Relaxed structures: SiGe

One point defect at a time was put into SiGe: Ge vacancy (site 1 of 6); Ge vacancy (site 5 of 6). The perfect cell has 36 atoms. Its lattice was held, and the atoms relaxed.

A neutral Ge vacancy (site 1 of 6) in SiGe (Cm), 36-atom cell, relaxed in PBEsol (GPAW):
35
Lattice="7.866 3.9363 0 -5.8998 1.9682 8.3136 1.9662 -5.9045 8.3136" pbc="T T T"
Si 4.001 1.967 1.399
Ge 0.027 0 2.813
Ge 4.023 0.006 2.804
Si -1.954 0.031 4.218
Si 2.03 0.001 4.186
Si 5.989 -0.036 4.216
Ge -1.958 2.183 5.367
Ge 2.072 -1.964 5.576
Ge 2.016 1.976 5.572
Ge 5.936 1.963 5.598
Si 4.066 -1.975 6.931
Si -3.822 1.979 6.931
Ge -0.022 1.99 6.95
Ge 0.071 -1.971 7.018
Si 3.973 1.962 6.986
Ge 3.969 -3.923 8.347
Si 0.039 -3.955 8.387
Ge -3.824 -0.009 8.376
Si 0.054 0.018 8.386
Ge 4.015 -0.008 8.393
Si 0.059 3.94 8.375
Si 2.018 3.944 9.719
Si 1.96 -3.914 9.765
Si -1.832 -0.056 9.801
Si 1.978 -0.027 9.767
Si 6.011 0.053 9.804
Ge 5.91 -1.975 11.115
Ge 2.08 1.975 11.123
Si -1.711 -1.972 11.231
Ge 1.73 -1.97 11.252
Si -3.745 -1.971 12.494
Si 3.881 -1.963 12.486
Ge 0.034 -0.21 13.677
Ge 4.012 -0.009 13.894
Ge 1.962 -0.015 15.263

A neutral Ge vacancy (site 5 of 6) in SiGe (Cm), 36-atom cell, relaxed in PBEsol (GPAW):
35
Lattice="7.866 3.9363 0 -5.8998 1.9682 8.3136 1.9662 -5.9045 8.3136" pbc="T T T"
Si 4.02 1.948 1.33
Ge -0.025 -0.018 2.748
Ge 3.907 0.015 2.772
Si 5.884 -0.013 4.147
Si -1.944 0.032 4.2
Si 1.913 0.052 4.191
Ge 1.946 -1.953 5.529
Ge 5.793 1.961 5.52
Ge -1.585 1.929 5.713
Ge 1.611 2.008 5.659
Si 3.93 -1.972 6.919
Si -3.762 1.957 6.916
Si 3.771 1.976 6.899
Ge -0.066 -1.925 6.985
Si -0.053 0.168 8.225
Si 0.031 3.795 8.23
Ge 3.958 -3.943 8.306
Ge 3.896 0.01 8.296
Ge 3.939 3.924 8.316
Si -0.006 -3.937 8.365
Si 1.869 0.035 9.618
Si 1.916 3.919 9.646
Si 1.953 -3.938 9.685
Si -1.913 0.004 9.674
Si 5.898 -0.004 9.686
Ge 1.947 -1.937 11.049
Ge -1.909 -1.991 11.109
Ge 5.927 -1.978 11.093
Ge 1.962 1.968 11.066
Si -3.918 -1.957 12.452
Si 0.061 -2.034 12.533
Si 3.907 -1.987 12.467
Ge 0.013 -0.012 13.847
Ge 4.051 0.003 13.835
Ge 2.026 -0.04 15.291
